Crystal record: SrGaB2S2O4 (P-1)

This crystal was derived from SrInB2O6 (R-3) by replacing In by Ga, then replacing 33.3% of the O by S in an ordered pattern.

Method
We optimised the atoms and lattice with plane-wave r2SCAN, keeping the symmetry. For comparison we relaxed it with PBEsol and the machine-learned potential SevenNet-0.

Computing times, on virtual CPUs of a shared AMD EPYC server
Method | k-points | One run
r2SCAN | 8×8×8 | 3.3 min on 1 CPU
PBEsol | 8×8×8 | 2 min on 1 CPU
HSE06 | 8×8×8 | 57 s on 8 CPUs
SevenNet-0 | n/a | under 1 s on 1 CPU
One run is the wall time to compute the 10-atom cell from scratch, at fixed geometry with those k-points, plus any analysis of its bands, orbitals and charges, which differs between methods.

The cell's proportions changed by 32% as it relaxed. The formation energy's elemental references include the S8 molecule. The density of states is a broadened average over interpolated bands, and can be 20% or more from the value at the Fermi level itself.

Properties
Property | r2SCAN | PBEsol | SevenNet-0
Formation energy (eV/atom) | −1.955 | −1.835 | −1.818
Volume per atom (Å³) | 13.80 | 13.58 | 14.51
Bulk modulus (GPa) | n/a | 84 | 67
Density of states within 0.4 eV of E_F (states/eV per atom) | 0.08 | 0.08 | n/a
Shear modulus (GPa) | n/a | 41 | 30
Debye temperature from elasticity (K) | n/a | 460 | 400

It has no band gap in r2SCAN, and the states at the Fermi level are mainly S p. It has none in HSE06 either.

Stability
At 0 K, r2SCAN finds no imaginary vibration at the zone centre.

Structure
The crystal is triclinic (P-1). Its primitive cell in extended XYZ format, in Å:
10
Lattice="2.4954 -4.3046 -0.5706 3.0155 4.6041 0.1122 -3.3677 -1.1858 5.8383" pbc="T T T"
B -0.659 -0.174 4.045
B 2.802 -0.713 1.335
O -0.039 -1.363 4.006
O 2.182 0.477 1.374
O 0.533 -4.172 3.584
O 1.61 3.286 1.796
S 0.497 1.381 4.083
S 1.646 -2.267 1.297
Sr 0 0 0
Ga -0.436 -2.745 2.634